Relaxed structures: VNi2Si3

In VNi2Si3, every V atom was replaced by Ti, Nb or W. Each began in the structure of VNi2Si3, and the atoms and the lattice relaxed within its symmetry.

VNi2Si3 (R3m), relaxed in PBEsol (VASP):
{"group": "R3m", "cell": {"a": 3.76, "c": 19.271}, "sites": [["Ni", "3a", 0, 0, 0.0026], ["Ni", "3a", 0, 0, 0.4969], ["Si", "3a", 0, 0, 0.1233], ["Si", "3a", 0, 0, 0.3743], ["Si", "3a", 0, 0, 0.8788], ["V", "3a", 0, 0, 0.6241]]}

TiNi2Si3 (R3m), relaxed in PBEsol (VASP):
{"group": "R3m", "cell": {"a": 3.825, "c": 19.251}, "sites": [["Ni", "3a", 0, 0, 0.0031], ["Ni", "3a", 0, 0, 0.4976], ["Si", "3a", 0, 0, 0.1236], ["Si", "3a", 0, 0, 0.3753], ["Si", "3a", 0, 0, 0.875], ["Ti", "3a", 0, 0, 0.6254]]}

NbNi2Si3 (R3m), relaxed in PBEsol (VASP):
{"group": "R3m", "cell": {"a": 3.797, "c": 20.083}, "sites": [["Nb", "3a", 0, 0, 0.377], ["Ni", "3a", 0, 0, 0.5057], ["Ni", "3a", 0, 0, 0.9912], ["Si", "3a", 0, 0, 0.1257], ["Si", "3a", 0, 0, 0.6233], ["Si", "3a", 0, 0, 0.8771]]}

WNi2Si3 (R3m), unstable to distortion according to a learned potential, relaxed in PBEsol (VASP):
{"group": "R3m", "cell": {"a": 3.745, "c": 20.123}, "sites": [["Ni", "3a", 0, 0, 0.0086], ["Ni", "3a", 0, 0, 0.4937], ["Si", "3a", 0, 0, 0.1217], ["Si", "3a", 0, 0, 0.3757], ["Si", "3a", 0, 0, 0.8792], ["W", "3a", 0, 0, 0.6212]]}

TiNi2Si3 (R3m), held on the lattice of VNi2Si3, relaxed in r2SCAN (VASP):
{"group": "R3m", "cell": {"a": 3.765, "c": 19.328}, "sites": [["Ni", "3a", 0, 0, 0.0037], ["Ni", "3a", 0, 0, 0.4975], ["Si", "3a", 0, 0, 0.1229], ["Si", "3a", 0, 0, 0.3767], ["Si", "3a", 0, 0, 0.8742], ["Ti", "3a", 0, 0, 0.6251]]}

TiNi2Si3 (R3m), held on the lattice of VNi2Si3, relaxed in PBEsol (VASP):
{"group": "R3m", "cell": {"a": 3.76, "c": 19.27}, "sites": [["Ni", "3a", 0, 0, 0.0033], ["Ni", "3a", 0, 0, 0.4975], ["Si", "3a", 0, 0, 0.1229], ["Si", "3a", 0, 0, 0.3761], ["Si", "3a", 0, 0, 0.8751], ["Ti", "3a", 0, 0, 0.625]]}
